Relaxed structures: BaZrS3

Biaxial strain was applied to BaZrS3 in the (100) plane. Positive strain is tensile. Indices refer to the conventional cell of the ordered crystal (Pnma). The atoms and the rest of the lattice relaxed, so that the only stress is the imposed one.

BaZrS3 (Pnma), +1% biaxial strain in the (100) plane, relaxed in r2SCAN:
{"group": "Pnma", "cell": {"a": 8.689, "b": 3.939, "c": 14.585}, "sites": [["Ba", "4c", 0.0697, 0.75, 0.6747], ["S", "4c", 0.0222, 0.25, 0.1029], ["S", "4c", 0.1714, 0.25, 0.5044], ["S", "4c", 0.214, 0.75, 0.2897], ["Zr", "4c", 0.1647, 0.25, 0.941]]}

BaZrS3 (Pnma), +1% biaxial strain in the (100) plane, relaxed in PBEsol:
{"group": "Pnma", "cell": {"a": 8.493, "b": 3.886, "c": 14.375}, "sites": [["Ba", "4c", 0.0719, 0.75, 0.6743], ["S", "4c", 0.0265, 0.25, 0.1049], ["S", "4c", 0.1693, 0.25, 0.5037], ["S", "4c", 0.2112, 0.75, 0.2878], ["Zr", "4c", 0.1639, 0.25, 0.9402]]}

BaZrS3 (Pnma), +2% biaxial strain in the (100) plane, relaxed in r2SCAN:
{"group": "Pnma", "cell": {"a": 8.589, "b": 3.978, "c": 14.729}, "sites": [["Ba", "4c", 0.0735, 0.75, 0.6744], ["S", "4c", 0.0239, 0.25, 0.1022], ["S", "4c", 0.1711, 0.25, 0.5033], ["S", "4c", 0.2122, 0.75, 0.2909], ["Zr", "4c", 0.165, 0.25, 0.941]]}

BaZrS3 (Pnma), +2% biaxial strain in the (100) plane, relaxed in PBEsol:
{"group": "Pnma", "cell": {"a": 8.401, "b": 3.924, "c": 14.517}, "sites": [["Ba", "4c", 0.0753, 0.75, 0.6741], ["S", "4c", 0.0277, 0.25, 0.1043], ["S", "4c", 0.169, 0.25, 0.5028], ["S", "4c", 0.2096, 0.75, 0.2891], ["Zr", "4c", 0.1643, 0.25, 0.9404]]}

BaZrS3 (Pnma), +3% biaxial strain in the (100) plane, relaxed in r2SCAN:
{"group": "Pnma", "cell": {"a": 8.495, "b": 4.017, "c": 14.873}, "sites": [["Ba", "4c", 0.0767, 0.75, 0.6741], ["S", "4c", 0.0255, 0.25, 0.1015], ["S", "4c", 0.1708, 0.25, 0.5022], ["S", "4c", 0.2109, 0.75, 0.292], ["Zr", "4c", 0.1653, 0.25, 0.941]]}

BaZrS3 (Pnma), +3% biaxial strain in the (100) plane, relaxed in PBEsol:
{"group": "Pnma", "cell": {"a": 8.317, "b": 3.963, "c": 14.66}, "sites": [["Ba", "4c", 0.0779, 0.75, 0.674], ["S", "4c", 0.0287, 0.25, 0.1035], ["S", "4c", 0.1688, 0.25, 0.502], ["S", "4c", 0.2085, 0.75, 0.2902], ["Zr", "4c", 0.1647, 0.25, 0.9405]]}

BaZrS3 (Pnma), +3% biaxial strain in the (100) plane, other dimensions held, relaxed in r2SCAN:
{"group": "Pnma", "cell": {"a": 8.799, "b": 4.017, "c": 14.873}, "sites": [["Ba", "4c", 0.0663, 0.75, 0.6759], ["S", "4c", 0.0188, 0.25, 0.1001], ["S", "4c", 0.1735, 0.25, 0.5049], ["S", "4c", 0.2177, 0.75, 0.2925], ["Zr", "4c", 0.1653, 0.25, 0.943]]}

BaZrS3 (Pnma), +3% biaxial strain in the (100) plane, other dimensions held, relaxed in PBEsol:
{"group": "Pnma", "cell": {"a": 8.596, "b": 3.963, "c": 14.66}, "sites": [["Ba", "4c", 0.0692, 0.75, 0.6753], ["S", "4c", 0.0227, 0.25, 0.1022], ["S", "4c", 0.1713, 0.25, 0.504], ["S", "4c", 0.2146, 0.75, 0.2906], ["Zr", "4c", 0.1646, 0.25, 0.9421]]}
